Relaxed structures: Zr2S3Se

In Zr2S3Se, every Zr atom was replaced by Mo, Hf or Pt. Each began in the structure of Zr2S3Se, and the atoms and the lattice relaxed within its symmetry.

Zr2S3Se (P3m1), relaxed in rVV10:
{"group": "P3m1", "cell": {"a": 3.731, "c": 11.843}, "sites": [["S", "1a", 0, 0, 0.6247], ["S", "1c", "2/3", "1/3", 0.3804], ["S", "1c", "2/3", "1/3", 0.8709], ["Se", "1a", 0, 0, 0.131], ["Zr", "1b", "1/3", "2/3", 0.5026], ["Zr", "1b", "1/3", "2/3", 0.9903]]}

Mo2S3Se (P3m1), unstable to distortion according to a learned potential, relaxed in rVV10:
{"group": "P3m1", "cell": {"a": 3.279, "c": 12.25}, "sites": [["Mo", "1b", "1/3", "2/3", 0.5052], ["Mo", "1b", "1/3", "2/3", 0.9883], ["S", "1a", 0, 0, 0.6326], ["S", "1c", "2/3", "1/3", 0.3777], ["S", "1c", "2/3", "1/3", 0.8627], ["Se", "1a", 0, 0, 0.1336]]}

Hf2S3Se (P3m1), relaxed in rVV10 (doubtful):
{"group": "P3m1", "cell": {"a": 3.698, "c": 11.884}, "sites": [["Hf", "1b", "1/3", "2/3", 0.5028], ["Hf", "1b", "1/3", "2/3", 0.9905], ["S", "1a", 0, 0, 0.624], ["S", "1c", "2/3", "1/3", 0.3816], ["S", "1c", "2/3", "1/3", 0.8717], ["Se", "1a", 0, 0, 0.1295]]}

Pt2S3Se (P3m1), relaxed in rVV10:
{"group": "P3m1", "cell": {"a": 3.672, "c": 10.159}, "sites": [["Pt", "1b", "1/3", "2/3", 0.5054], ["Pt", "1b", "1/3", "2/3", 0.9902], ["S", "1a", 0, 0, 0.6255], ["S", "1c", "2/3", "1/3", 0.3852], ["S", "1c", "2/3", "1/3", 0.8681], ["Se", "1a", 0, 0, 0.1256]]}

Pt2S3Se (P3m1), held on the lattice of Zr2S3Se, relaxed in rVV10:
{"group": "P3m1", "cell": {"a": 3.732, "c": 11.841}, "sites": [["Pt", "1b", "1/3", "2/3", 0.5326], ["Pt", "1b", "1/3", "2/3", 0.9637], ["S", "1a", 0, 0, 0.6333], ["S", "1c", "2/3", "1/3", 0.4309], ["S", "1c", "2/3", "1/3", 0.8611], ["Se", "1a", 0, 0, 0.0784]]}
